Relaxed structures: Hf2N2Se

The crystal structure of Hf2N2Se was changed from P63/mmc to Immm or P-3m1. The composition was held, and the atoms and the lattice relaxed within each structure's symmetry.

Hf2N2Se (P63/mmc), relaxed in r2SCAN+D3(BJ):
{"group": "P6_3/mmc", "cell": {"a": 3.604, "c": 13.127}, "sites": [["Hf", "4f", "1/3", "2/3", 0.0985], ["N", "4f", "1/3", "2/3", 0.5661], ["Se", "2b", 0, 0, 0.25]]}

Hf2N2Se (Immm), relaxed in LDA:
{"group": "Immm", "cell": {"a": 3.526, "b": 4.074, "c": 11.678}, "sites": [["Hf", "4i", 0, 0, 0.1774], ["N", "4j", 0, 0.5, 0.2243], ["Se", "2b", 0, 0.5, 0.5]]}

Hf2N2Se (P-3m1), relaxed in LDA:
{"group": "P-3m1", "cell": {"a": 3.562, "c": 6.524}, "sites": [["Hf", "2d", "1/3", "2/3", 0.3037], ["N", "2d", "1/3", "2/3", 0.6318], ["Se", "1a", 0, 0, 0]]}
